Relaxed structures: BeCo

In BeCo, a fraction x of the Be atoms was replaced by Fe. Every composition used one cell of 4 atoms with 2 of these sites, and the atoms and the lattice relaxed.

BeCo (Pm-3m), spin-polarized, relaxed in rev-vdW-DF2 (VASP):
{"group": "Pm-3m", "cell": {"a": 2.58}, "sites": [["Be", "1a", 0, 0, 0], ["Co", "1b", 0.5, 0.5, 0.5]]}

BeFeCo2 (Fm-3m), spin-polarized, relaxed in rev-vdW-DF2 (VASP):
{"group": "Fm-3m", "cell": {"a": 5.412}, "sites": [["Be", "4b", 0, 0, 0.5], ["Co", "8c", 0.25, 0.25, 0.25], ["Fe", "4a", 0, 0, 0]]}
